Relaxed structures: Zn2HfSnO6

Hydrostatic pressure was applied to Zn2HfSnO6. The atoms and the lattice relaxed at each pressure.

Zn2HfSnO6 (R3), relaxed in PBEsol (VASP):
{"group": "R3", "cell": {"a": 5.273, "c": 14.179}, "sites": [["Hf", "3a", 0, 0, 0.498], ["O", "9b", 0.0141, 0.3142, 0.0943], ["O", "9b", 0.0156, 0.7031, 0.5952], ["Sn", "3a", 0, 0, 0.0006], ["Zn", "3a", 0, 0, 0.2217], ["Zn", "3a", 0, 0, 0.7142]]}

Zn2HfSnO6 (R3), at 4 GPa, relaxed in PBEsol (VASP):
{"group": "R3", "cell": {"a": 5.243, "c": 14.044}, "sites": [["Hf", "3a", 0, 0, 0.5024], ["O", "9b", 0.0333, 0.3545, 0.5718], ["O", "9b", 0.036, 0.6807, 0.071], ["Sn", "3a", 0, 0, 0], ["Zn", "3a", 0, 0, 0.2862], ["Zn", "3a", 0, 0, 0.7802]]}

Zn2HfSnO6 (R3), at 8 GPa, relaxed in PBEsol (VASP):
{"group": "R3", "cell": {"a": 5.217, "c": 13.918}, "sites": [["Hf", "3a", 0, 0, 0.5029], ["O", "9b", 0.0332, 0.3563, 0.5713], ["O", "9b", 0.0356, 0.6792, 0.0706], ["Sn", "3a", 0, 0, 0.0006], ["Zn", "3a", 0, 0, 0.2866], ["Zn", "3a", 0, 0, 0.7813]]}

Zn2HfSnO6 (R3), at 16 GPa, relaxed in PBEsol (VASP):
{"group": "R3", "cell": {"a": 5.173, "c": 13.68}, "sites": [["Hf", "3a", 0, 0, 0.5041], ["O", "9b", 0.033, 0.3594, 0.5706], ["O", "9b", 0.0351, 0.6766, 0.0701], ["Sn", "3a", 0, 0, 0.0017], ["Zn", "3a", 0, 0, 0.287], ["Zn", "3a", 0, 0, 0.7825]]}
